Relaxed structures: Y3ScO6

A uniaxial stress strained Y3ScO6 along [0001]. Positive strain is tensile. The atoms and the rest of the lattice relaxed, so that the only stress is the imposed one.

Y3ScO6 (R3), relaxed in HSE06:
{"group": "R3", "cell": {"a": 5.658, "c": 14.803}, "sites": [["O", "9b", 0.0444, 0.3522, 0.9164], ["O", "9b", 0.0517, 0.6747, 0.4198], ["Sc", "3a", 0, 0, 0.8531], ["Y", "3a", 0, 0, 0.1413], ["Y", "3a", 0, 0, 0.3585], ["Y", "3a", 0, 0, 0.6387]]}

Y3ScO6 (R3), -1.6% uniaxial strain along [0001], relaxed in HSE06:
{"group": "R3", "cell": {"a": 5.678, "c": 14.566}, "sites": [["O", "9b", 0.0452, 0.3528, 0.9166], ["O", "9b", 0.0526, 0.6749, 0.4199], ["Sc", "3a", 0, 0, 0.8537], ["Y", "3a", 0, 0, 0.1399], ["Y", "3a", 0, 0, 0.3592], ["Y", "3a", 0, 0, 0.6377]]}

Y3ScO6 (R3), -1.6% uniaxial strain along [0001], relaxed in PBEsol:
{"group": "R3", "cell": {"a": 5.665, "c": 14.444}, "sites": [["O", "9b", 0.0081, 0.72, 0.2468], ["O", "9b", 0.02, 0.3798, 0.4165], ["Sc", "3a", 0, 0, 0.1457], ["Y", "3a", 0, 0, 0.363], ["Y", "3a", 0, 0, 0.6403], ["Y", "3a", 0, 0, 0.8609]]}

Y3ScO6 (R3), -1.6% uniaxial strain along [0001], relaxed in r2SCAN:
{"group": "R3", "cell": {"a": 5.694, "c": 14.561}, "sites": [["O", "9b", 0.0457, 0.3524, 0.9167], ["O", "9b", 0.0529, 0.6751, 0.42], ["Sc", "3a", 0, 0, 0.854], ["Y", "3a", 0, 0, 0.1393], ["Y", "3a", 0, 0, 0.3594], ["Y", "3a", 0, 0, 0.6372]]}

Y3ScO6 (R3), -1.6% uniaxial strain along [0001], relaxed in r2SCAN+D3(BJ)-ATM:
{"group": "R3", "cell": {"a": 5.685, "c": 14.509}, "sites": [["O", "9b", 0.0459, 0.3524, 0.9168], ["O", "9b", 0.0531, 0.6752, 0.42], ["Sc", "3a", 0, 0, 0.8541], ["Y", "3a", 0, 0, 0.139], ["Y", "3a", 0, 0, 0.3596], ["Y", "3a", 0, 0, 0.6369]]}

Y3ScO6 (R3), -0.8% uniaxial strain along [0001], relaxed in HSE06:
{"group": "R3", "cell": {"a": 5.668, "c": 14.684}, "sites": [["O", "9b", 0.0448, 0.3525, 0.9165], ["O", "9b", 0.0521, 0.6748, 0.4198], ["Sc", "3a", 0, 0, 0.8534], ["Y", "3a", 0, 0, 0.1406], ["Y", "3a", 0, 0, 0.3588], ["Y", "3a", 0, 0, 0.6382]]}

Y3ScO6 (R3), -0.8% uniaxial strain along [0001], relaxed in PBEsol:
{"group": "R3", "cell": {"a": 5.655, "c": 14.561}, "sites": [["O", "9b", 0.0461, 0.3531, 0.9167], ["O", "9b", 0.0529, 0.6746, 0.4198], ["Sc", "3a", 0, 0, 0.8539], ["Y", "3a", 0, 0, 0.1398], ["Y", "3a", 0, 0, 0.3593], ["Y", "3a", 0, 0, 0.6375]]}

Y3ScO6 (R3), -0.8% uniaxial strain along [0001], relaxed in r2SCAN:
{"group": "R3", "cell": {"a": 5.683, "c": 14.68}, "sites": [["O", "9b", 0.0083, 0.7192, 0.2468], ["O", "9b", 0.0188, 0.3786, 0.4167], ["Sc", "3a", 0, 0, 0.1463], ["Y", "3a", 0, 0, 0.3622], ["Y", "3a", 0, 0, 0.6409], ["Y", "3a", 0, 0, 0.8599]]}

Y3ScO6 (R3), -0.8% uniaxial strain along [0001], relaxed in r2SCAN+D3(BJ)-ATM:
{"group": "R3", "cell": {"a": 5.675, "c": 14.627}, "sites": [["O", "9b", 0.0084, 0.7194, 0.2467], ["O", "9b", 0.0188, 0.3789, 0.4167], ["Sc", "3a", 0, 0, 0.1462], ["Y", "3a", 0, 0, 0.3625], ["Y", "3a", 0, 0, 0.6408], ["Y", "3a", 0, 0, 0.8602]]}

Y3ScO6 (R3), +0.8% uniaxial strain along [0001], relaxed in HSE06:
{"group": "R3", "cell": {"a": 5.647, "c": 14.921}, "sites": [["O", "9b", 0.044, 0.3518, 0.9162], ["O", "9b", 0.0513, 0.6746, 0.4197], ["Sc", "3a", 0, 0, 0.8528], ["Y", "3a", 0, 0, 0.1419], ["Y", "3a", 0, 0, 0.3581], ["Y", "3a", 0, 0, 0.6392]]}

Y3ScO6 (R3), +0.8% uniaxial strain along [0001], relaxed in PBEsol:
{"group": "R3", "cell": {"a": 5.634, "c": 14.796}, "sites": [["O", "9b", 0.0453, 0.3524, 0.9164], ["O", "9b", 0.052, 0.6744, 0.4197], ["Sc", "3a", 0, 0, 0.8533], ["Y", "3a", 0, 0, 0.1412], ["Y", "3a", 0, 0, 0.3586], ["Y", "3a", 0, 0, 0.6385]]}

Y3ScO6 (R3), +0.8% uniaxial strain along [0001], relaxed in r2SCAN:
{"group": "R3", "cell": {"a": 5.662, "c": 14.917}, "sites": [["O", "9b", 0.008, 0.7183, 0.2469], ["O", "9b", 0.0182, 0.3778, 0.417], ["Sc", "3a", 0, 0, 0.1469], ["Y", "3a", 0, 0, 0.3613], ["Y", "3a", 0, 0, 0.6416], ["Y", "3a", 0, 0, 0.8586]]}

Y3ScO6 (R3), +0.8% uniaxial strain along [0001], relaxed in r2SCAN+D3(BJ)-ATM:
{"group": "R3", "cell": {"a": 5.654, "c": 14.863}, "sites": [["O", "9b", 0.0447, 0.3516, 0.9164], ["O", "9b", 0.0518, 0.6748, 0.4198], ["Sc", "3a", 0, 0, 0.8531], ["Y", "3a", 0, 0, 0.1412], ["Y", "3a", 0, 0, 0.3585], ["Y", "3a", 0, 0, 0.6385]]}

Y3ScO6 (R3), +1.6% uniaxial strain along [0001], relaxed in HSE06:
{"group": "R3", "cell": {"a": 5.637, "c": 15.039}, "sites": [["O", "9b", 0.0078, 0.7175, 0.247], ["O", "9b", 0.0182, 0.3769, 0.4172], ["Sc", "3a", 0, 0, 0.1475], ["Y", "3a", 0, 0, 0.3603], ["Y", "3a", 0, 0, 0.6422], ["Y", "3a", 0, 0, 0.8574]]}

Y3ScO6 (R3), +1.6% uniaxial strain along [0001], relaxed in PBEsol:
{"group": "R3", "cell": {"a": 5.624, "c": 14.914}, "sites": [["O", "9b", 0.0076, 0.7183, 0.247], ["O", "9b", 0.0188, 0.3782, 0.417], ["Sc", "3a", 0, 0, 0.147], ["Y", "3a", 0, 0, 0.361], ["Y", "3a", 0, 0, 0.6417], ["Y", "3a", 0, 0, 0.8582]]}

Y3ScO6 (R3), +1.6% uniaxial strain along [0001], relaxed in r2SCAN:
{"group": "R3", "cell": {"a": 5.652, "c": 15.035}, "sites": [["O", "9b", 0.0079, 0.7178, 0.2469], ["O", "9b", 0.0179, 0.3774, 0.4171], ["Sc", "3a", 0, 0, 0.1472], ["Y", "3a", 0, 0, 0.3608], ["Y", "3a", 0, 0, 0.6419], ["Y", "3a", 0, 0, 0.8579]]}

Y3ScO6 (R3), +1.6% uniaxial strain along [0001], relaxed in r2SCAN+D3(BJ)-ATM:
{"group": "R3", "cell": {"a": 5.643, "c": 14.981}, "sites": [["O", "9b", 0.0443, 0.3512, 0.9163], ["O", "9b", 0.0514, 0.6746, 0.4198], ["Sc", "3a", 0, 0, 0.8529], ["Y", "3a", 0, 0, 0.1418], ["Y", "3a", 0, 0, 0.3582], ["Y", "3a", 0, 0, 0.639]]}

Y3ScO6 (R3), +1.6% uniaxial strain along [0001], other dimensions held, relaxed in HSE06:
{"group": "R3", "cell": {"a": 5.658, "c": 15.039}, "sites": [["O", "9b", 0.0077, 0.7175, 0.247], ["O", "9b", 0.0184, 0.3769, 0.4172], ["Sc", "3a", 0, 0, 0.1474], ["Y", "3a", 0, 0, 0.3603], ["Y", "3a", 0, 0, 0.6421], ["Y", "3a", 0, 0, 0.8575]]}

Y3ScO6 (R3), +1.6% uniaxial strain along [0001], other dimensions held, relaxed in PBEsol:
{"group": "R3", "cell": {"a": 5.644, "c": 14.914}, "sites": [["O", "9b", 0.0076, 0.7183, 0.247], ["O", "9b", 0.0189, 0.3781, 0.417], ["Sc", "3a", 0, 0, 0.1469], ["Y", "3a", 0, 0, 0.3609], ["Y", "3a", 0, 0, 0.6417], ["Y", "3a", 0, 0, 0.8582]]}

Y3ScO6 (R3), +1.6% uniaxial strain along [0001], other dimensions held, relaxed in r2SCAN:
{"group": "R3", "cell": {"a": 5.673, "c": 15.035}, "sites": [["O", "9b", 0.0078, 0.7178, 0.247], ["O", "9b", 0.0181, 0.3773, 0.4171], ["Sc", "3a", 0, 0, 0.1471], ["Y", "3a", 0, 0, 0.3607], ["Y", "3a", 0, 0, 0.6419], ["Y", "3a", 0, 0, 0.858]]}

Y3ScO6 (R3), +1.6% uniaxial strain along [0001], other dimensions held, relaxed in r2SCAN+D3(BJ)-ATM:
{"group": "R3", "cell": {"a": 5.664, "c": 14.981}, "sites": [["O", "9b", 0.0442, 0.3514, 0.9163], ["O", "9b", 0.0514, 0.6746, 0.4197], ["Sc", "3a", 0, 0, 0.8529], ["Y", "3a", 0, 0, 0.1418], ["Y", "3a", 0, 0, 0.3582], ["Y", "3a", 0, 0, 0.639]]}
